Monoclinic Ag4SnSb from first principles

This crystal was modelled from Au4SnSb (C2/m) by replacing Au by Ag.

How was it computed?
We optimised the atoms and lattice with plane-wave PBEsol in our DFT code, keeping the symmetry. For comparison we relaxed it with the hybrid HSE06 (our DFT code).

Computing times, on virtual CPUs of a shared AMD EPYC server
Method | k-points | One run
PBEsol (our DFT code) | 9×9×7 | 78 s on 1 CPU
r2SCAN (our DFT code) | 9×9×7 | 70 s on 1 CPU
OFR2 (VASP) | 9×9×7 | not given
HSE06 (our DFT code) | 7×7×6 | 2.3 min on 6 CPUs
One run is the wall time to compute the 6-atom cell from scratch, at fixed geometry with those k-points, plus any analysis of its bands, orbitals and charges, which differs between methods.

An atom moved by 1.4 Å as the cell relaxed, so its bonds may not be those that it was built with. The cell's proportions changed by 108% as it relaxed. A machine-learned potential finds that this structure, once disturbed, distorts and gains at least 21 meV per atom. The plasma energy is the unscreened one, from the bands' slopes on the Fermi surface, which was sampled on a fine grid of its own, and not on the k-mesh. It is not the plasmon's energy, which is shifted by transitions between bands. Among metals that have been measured, Drude fits to optical data mostly come within 10% of such values for simple and noble metals. They are up to about 40% lower for transition metals and their compounds, and lower still for strongly correlated ones. The mean over directions is a root mean square. The product ρλ of resistivity and mean free path follows from the Fermi surface alone, which was sampled on a fine grid of its own, and not on the k-mesh. It assumes one mean free path λ for all electrons, and gives neither ρ nor λ by itself. The smaller it is, the less resistivity a thin film's or wire's surfaces add. As a guide to real films it is rough: among metals that have been measured, fits to resistivity against thickness match it for some, and are larger for most, at times tenfold. The mean over directions is a harmonic one. HSE06 tends to make a metal's bands too wide and its moments too large, so a GGA is often nearer to measurement.

What does the calculation predict?
Property | PBEsol | HSE06
Formation energy (eV/atom) | 0.031 | 0.025
Volume per atom (Å³) | 19.88 | 20.76
Drude plasma energy (mean over directions), in eV | 5.48 | n/a
Resistivity times mean free path, ρλ (mean over directions), in 10⁻¹⁶ Ω m² | 16.5 | n/a

It has no band gap in PBEsol. It has none in HSE06 either. Local-orbital PBEsol in the program SIESTA has no result, as it relaxes the parent to another structure.

What is known of its stability?
At 0 K, PBEsol finds no imaginary vibration at the zone centre, though the machine-learned potential PET-OMAD-S finds it unstable, with imaginary vibration in a supercell of 48 atoms (down to 71i cm⁻¹). In PBEsol it is unstable against its elements.

Where are the atoms?
Monoclinic, C2/m (No. 12), with a = 9.238 Å, b = 3.300 Å, c = 8.859 Å, β = 118.0°
Sn 2a (0, 0, 0)
Sb 2d (0, 1/2, 1/2)
Ag 4i (0.301, 0, 0.673), 4i (0.342, 0, 0.147)